Relaxed structures: ScAlO3

One point defect at a time was put into ScAlO3: Al vacancy; Sc-on-Al antisite. The perfect cell has 40 atoms. Its lattice was held, and the atoms relaxed.

A neutral Al vacancy in ScAlO3 (R3c), 40-atom cell, spin-polarized, relaxed in PBE (VASP):
{"group": "R3", "cell": {"a": 10.223, "c": 13.325}, "sites": [["Al", "3a", 0, 0, 0.3539], ["Al", "9b", 0.1657, 0.8318, 0.1829], ["Al", "9b", 0.1679, 0.8305, 0.687], ["O", "9b", 0.0047, 0.8091, 0.5885], ["O", "9b", 0.005, 0.3119, 0.5834], ["O", "9b", 0.0079, 0.6969, 0.0908], ["O", "9b", 0.0101, 0.1933, 0.0836], ["O", "9b", 0.0259, 0.173, 0.7493], ["O", "9b", 0.0265, 0.8665, 0.2553], ["O", "9b", 0.1656, 0.7008, 0.5894], ["O", "9b", 0.1745, 0.0307, 0.4211], ["Sc", "3a", 0, 0, 0.1374], ["Sc", "3a", 0, 0, 0.6586], ["Sc", "9b", 0.1675, 0.339, 0.9674], ["Sc", "9b", 0.1679, 0.3401, 0.4675]]}

A neutral Sc-on-Al antisite in ScAlO3 (R3c), 40-atom cell, relaxed in PBE (VASP):
{"group": "R3", "cell": {"a": 10.223, "c": 13.325}, "sites": [["Al", "3a", 0, 0, 0.3511], ["Al", "9b", 0.0004, 0.5004, 0.3511], ["Al", "9b", 0.0008, 0.5002, 0.8518], ["O", "9b", 0.0044, 0.8112, 0.5877], ["O", "9b", 0.0056, 0.6961, 0.0904], ["O", "9b", 0.0081, 0.3137, 0.5852], ["O", "9b", 0.0085, 0.1958, 0.0868], ["O", "9b", 0.0179, 0.1642, 0.749], ["O", "9b", 0.0263, 0.8663, 0.2562], ["O", "9b", 0.1734, 0.0329, 0.4217], ["O", "9b", 0.1773, 0.698, 0.5912], ["Sc", "3a", 0, 0, 0.1359], ["Sc", "3a", 0, 0, 0.6325], ["Sc", "3a", 0, 0, 0.8534], ["Sc", "9b", 0.0057, 0.5033, 0.1347], ["Sc", "9b", 0.1685, 0.831, 0.97]]}
